Relaxed structures: BaCu2As2

Films of BaCu2As2 with (100) faces were cut to different thicknesses. Each has the bulk's composition, and bare surfaces. Indices refer to the conventional cell of the ordered crystal (I4/mmm). The in-plane lattice was held at the bulk's, and all atoms relaxed.

BaCu2As2 (I4/mmm), relaxed in PBEsol:
{"group": "I4/mmm", "cell": {"a": 4.185, "c": 11.322}, "sites": [["As", "4e", 0, 0, 0.3614], ["Ba", "2a", 0, 0, 0], ["Cu", "4d", 0, 0.5, 0.25]]}

BaCu2As2 (I4/mmm), relaxed in r2SCAN+D3(BJ):
{"group": "I4/mmm", "cell": {"a": 4.182, "c": 11.576}, "sites": [["As", "4e", 0, 0, 0.359], ["Ba", "2a", 0, 0, 0], ["Cu", "4d", 0, 0.5, 0.25]]}

The (100) surface of BaCu2As2 (I4/mmm), 4.2 Å film, relaxed in PBEsol:
10
Lattice="11.3217 0 0 0 4.1849 0 0 0 15.0924" pbc="T T F"
As 1.453 2.092 6.514
Ba 5.661 2.092 6.496
As 9.868 2.092 6.514
Cu 2.576 0 6.841
Cu 8.746 0 6.841
Cu 3.085 2.092 8.251
Cu 8.237 2.092 8.251
Ba 0 0 8.597
As 4.208 0 8.578
As 7.114 0 8.578

The (100) surface of BaCu2As2 (I4/mmm), 6.3 Å film, relaxed in PBEsol:
15
Lattice="11.3217 0 0 0 4.1849 0 0 0 17.1848" pbc="T T F"
As 1.965 2.092 6.331
As 9.357 2.092 6.331
Ba 5.661 2.092 6.366
Cu 2.814 0 6.841
Cu 8.508 0 6.841
Ba 0 0 8.592
As 4.417 0 8.592
As 6.905 0 8.592
Cu 2.883 2.092 8.592
Cu 8.439 2.092 8.592
Cu 2.814 0 10.344
Cu 8.508 0 10.344
Ba 5.661 2.092 10.819
As 1.965 2.092 10.854
As 9.357 2.092 10.854

The (100) surface of BaCu2As2 (I4/mmm), 6.3 Å film, relaxed in r2SCAN+D3(BJ):
15
Lattice="11.5773 0 0 0 4.182 0 0 0 17.1848" pbc="T T F"
As 2.084 2.091 6.324
Ba 5.789 2.091 6.331
As 9.493 2.091 6.324
Cu 2.918 0 6.855
Cu 8.659 0 6.855
Ba 0 0 8.592
As 4.553 0 8.592
As 7.024 0 8.592
Cu 2.972 2.091 8.592
Cu 8.605 2.091 8.592
Cu 2.918 0 10.33
Cu 8.659 0 10.33
As 2.084 2.091 10.861
Ba 5.789 2.091 10.853
As 9.493 2.091 10.861

The (100) surface of BaCu2As2 (I4/mmm), 8.4 Å film, relaxed in PBEsol:
20
Lattice="11.3217 0 0 0 4.1849 0 0 0 19.2773" pbc="T T F"
As 2.286 2.092 6.284
As 9.036 2.092 6.284
Ba 5.661 2.092 6.562
Cu 3.121 0 6.951
Cu 8.201 0 6.951
Ba 0 0 7.767
Cu 3.01 2.092 8.615
Cu 8.312 2.092 8.615
As 4.391 0 8.959
As 6.93 0 8.959
As 1.269 2.092 10.318
As 10.052 2.092 10.318
Cu 2.651 0 10.662
Cu 8.671 0 10.662
Ba 5.661 2.092 11.511
Cu 2.54 2.092 12.326
Cu 8.782 2.092 12.326
Ba 0 0 12.716
As 3.375 0 12.993
As 7.946 0 12.993

The (100) surface of BaCu2As2 (I4/mmm), 8.4 Å film, relaxed in r2SCAN+D3(BJ):
20
Lattice="11.5773 0 0 0 4.182 0 0 0 19.2773" pbc="T T F"
As 2.399 2.091 6.283
As 9.179 2.091 6.283
Ba 5.789 2.091 6.567
Cu 3.209 0 7.008
Cu 8.368 0 7.008
Ba 0 0 7.637
Cu 3.102 2.091 8.632
Cu 8.475 2.091 8.632
As 4.519 0 9.005
As 7.059 0 9.005
As 1.27 2.091 10.273
As 10.307 2.091 10.273
Cu 2.687 0 10.645
Cu 8.89 0 10.645
Ba 5.789 2.091 11.641
Cu 2.58 2.091 12.269
Cu 8.997 2.091 12.269
Ba 0 0 12.71
As 3.39 0 12.994
As 8.187 0 12.994

The (100) surface of BaCu2As2 (I4/mmm), 10.5 Å film, relaxed in PBEsol:
25
Lattice="11.3217 0 0 0 4.1849 0 0 0 21.3697" pbc="T T F"
As 2.03 2.092 6.33
As 9.292 2.092 6.33
Ba 5.661 2.092 6.422
Cu 2.918 0 6.767
Cu 8.403 0 6.767
Ba 0 0 8.312
Cu 2.88 2.092 8.62
Cu 8.442 2.092 8.62
As 4.296 0 8.659
As 7.026 0 8.659
Cu 2.831 0 10.685
Cu 8.491 0 10.685
As 1.577 2.092 10.685
Ba 5.661 2.092 10.685
As 9.745 2.092 10.685
As 4.296 0 12.711
As 7.026 0 12.711
Cu 2.88 2.092 12.75
Cu 8.442 2.092 12.75
Ba 0 0 13.058
Cu 2.918 0 14.603
Cu 8.403 0 14.603
Ba 5.661 2.092 14.948
As 2.03 2.092 15.04
As 9.292 2.092 15.04

The (100) surface of BaCu2As2 (I4/mmm), 10.5 Å film, relaxed in r2SCAN+D3(BJ):
25
Lattice="11.5773 0 0 0 4.182 0 0 0 21.3697" pbc="T T F"
As 2.126 2.091 6.321
As 9.451 2.091 6.321
Ba 5.789 2.091 6.42
Cu 2.989 0 6.753
Cu 8.588 0 6.753
Ba 0 0 8.277
As 4.354 0 8.643
As 7.223 0 8.643
Cu 2.944 2.091 8.641
Cu 8.633 2.091 8.641
Cu 2.89 0 10.685
Cu 8.687 0 10.685
As 1.619 2.091 10.685
Ba 5.789 2.091 10.685
As 9.959 2.091 10.685
As 4.354 0 12.726
As 7.223 0 12.726
Cu 2.944 2.091 12.729
Cu 8.633 2.091 12.729
Ba 0 0 13.092
Cu 2.989 0 14.617
Cu 8.588 0 14.617
Ba 5.789 2.091 14.95
As 2.126 2.091 15.048
As 9.451 2.091 15.048
